Co6Ge2Si (P-6)

Co6Ge2Si was derived from Pt6Ge2Si (P-6; itself made from Pt2Ge by substitution) by replacing Pt by Co.

How was it computed?
We optimised the atoms and lattice with plane-wave PBEsol, keeping the symmetry. We then ran r2SCAN on the result. For comparison we relaxed it with the machine-learned potential PET-OMat-S.

Computing times, on virtual CPUs of a shared Intel Xeon (Granite Rapids) server
Method | k-points | One run
PBEsol | 6×6×9 | 2.3 min on 2 CPUs
r2SCAN | 6×6×9 | 4.1 min on 2 CPUs
PET-OMat-S | n/a | under 1 s on 1 CPU
One run is the wall time to compute the 9-atom cell from scratch, at fixed geometry with those k-points, plus any analysis of its bands, orbitals and charges, which differs between methods.

The cell's proportions changed by 31% as it relaxed. The density of states is a broadened average over interpolated bands, and can be 20% or more from the value at the Fermi level itself. The spins were started parallel, and another order may lie lower.

Where are the atoms?
The crystal is hexagonal, P-6 (No. 174), with a = 6.591 Å, c = 2.647 Å. Its sites are Si 1e (2/3, 1/3, 0); Ge 1c (1/3, 2/3, 0), 1b (0, 0, 1/2); Co 3k (0.6325, 0.0098, 1/2), 3j (0.3024, 0.0041, 0).

What does the calculation predict?
Formation energy (eV/atom): PBEsol gives −0.225, PET-OMat-S gives −0.187
Spin moment per atom (μB): PBEsol gives 0.61, r2SCAN gives 0.79
Volume per atom (Å³): PBEsol gives 11.07, PET-OMat-S gives 11.50
Bulk modulus (GPa): PET-OMat-S gives 181
Density of states at E_F (states/eV per atom): PBEsol gives 1.33, r2SCAN gives 0.77

It has no band gap in PBEsol, and the states at the Fermi level are mainly Co d.

What is known of its stability?
At 0 K, PET-OMat-S finds no imaginary vibration in a supercell of 36 atoms.